Tetragonal NaTaAs2 from first principles

This crystal was built from KTaN2 (I-42d) by replacing N by As, then replacing K by Na.

How was it computed?
Structure relaxed by HSE06 in our DFT code. Relaxed separately: r2SCAN (our DFT code), the machine-learned potential PET-MAD-S 1.6 and rSCAN (VASP).

Computing times, on virtual CPUs of a shared AMD EPYC server
Method | k-points | One run
HSE06 (our DFT code) | 5×5×5 | 73 s on 4 CPUs
r2SCAN (our DFT code) | 5×5×5 | 52 s on 1 CPU
rSCAN (VASP) | 5×5×5 | not given
TASK (VASP) | 5×5×5 | not given
HSEsol (VASP) | 3×3×3 | not given
PET-MAD-S 1.6 | n/a | under 1 s on 1 CPU
One run is the wall time to compute the 8-atom cell from scratch, at fixed geometry with those k-points, plus any analysis of its bands, orbitals and charges, which differs between methods. Semilocal runs correct the energies, forces and stresses of HSEsol (VASP) for a coarse k-mesh, and a single run's time leaves them out.

Where are the atoms?
Tetragonal, I-42d (No. 122), with a = 6.589 Å, c = 10.871 Å
As 8d (1/4, 0.183, 0.3750)
Na 4a (0, 0, 0)
Ta 4b (0, 0, 1/2)

Na has 4 As at 2.99 Å; Ta has 4 As at 2.45 Å.

What is known of its stability?
At 0 K, HSE06 finds no imaginary vibration at the zone centre, though PBEsol in our DFT code finds almost no stiffness against one strain.

What does the calculation predict?
Band gap (eV): HSE06 gives 1.23, r2SCAN gives 0.98, rSCAN gives 0.95
Formation energy (eV/atom): HSE06 gives −0.172, r2SCAN gives −0.239, PET-MAD-S 1.6 gives −0.245, rSCAN gives −0.245
Volume per atom (Å³): HSE06 gives 29.50, r2SCAN gives 29.31, PET-MAD-S 1.6 gives 29.41, rSCAN gives 29.35
Harmonic-mean electron mass (m_e): r2SCAN gives 0.809, rSCAN gives 0.794
Harmonic-mean hole mass (m_e): r2SCAN gives 0.64, rSCAN gives 0.63
Highest TO phonon at Γ (cm⁻¹): HSE06 gives 285, r2SCAN gives 282, PET-MAD-S 1.6 gives 284

In HSE06 the gap is indirect. Local-orbital PBEsol in the program SIESTA disagrees on the formation energy, giving 0.014 eV/atom. PBEsol in our DFT code disagrees on the formation energy, giving −0.003 eV/atom.